Relaxed structures: PtNiAl3

Biaxial strain was applied to PtNiAl3 in the (0001) plane. Positive strain is tensile. The atoms and the rest of the lattice relaxed, so that the only stress is the imposed one.

PtNiAl3 (P3m1), +1% biaxial strain in the (0001) plane, relaxed in PBE (VASP):
{"group": "P3m1", "cell": {"a": 4.192, "c": 5.051}, "sites": [["Al", "1a", 0, 0, 0.0165], ["Al", "1b", "1/3", "2/3", 0.6383], ["Al", "1c", "2/3", "1/3", 0.3486], ["Ni", "1b", "1/3", "2/3", 0.152], ["Pt", "1c", "2/3", "1/3", 0.8446]]}

PtNiAl3 (P3m1), +2% biaxial strain in the (0001) plane, relaxed in PBE (VASP):
{"group": "P3m1", "cell": {"a": 4.234, "c": 5.029}, "sites": [["Al", "1a", 0, 0, 0.0141], ["Al", "1b", "1/3", "2/3", 0.6394], ["Al", "1c", "2/3", "1/3", 0.3493], ["Ni", "1b", "1/3", "2/3", 0.1513], ["Pt", "1c", "2/3", "1/3", 0.846]]}

PtNiAl3 (P3m1), +3% biaxial strain in the (0001) plane, relaxed in PBE (VASP):
{"group": "P3m1", "cell": {"a": 4.275, "c": 5.009}, "sites": [["Al", "1a", 0, 0, 0.0117], ["Al", "1b", "1/3", "2/3", 0.6403], ["Al", "1c", "2/3", "1/3", 0.35], ["Ni", "1b", "1/3", "2/3", 0.1506], ["Pt", "1c", "2/3", "1/3", 0.8474]]}

PtNiAl3 (P3m1), +3% biaxial strain in the (0001) plane, other dimensions held, relaxed in PBE (VASP):
{"group": "P3m1", "cell": {"a": 4.275, "c": 5.075}, "sites": [["Al", "1a", 0, 0, 0.0114], ["Al", "1b", "1/3", "2/3", 0.6407], ["Al", "1c", "2/3", "1/3", 0.3494], ["Ni", "1b", "1/3", "2/3", 0.1517], ["Pt", "1c", "2/3", "1/3", 0.8468]]}
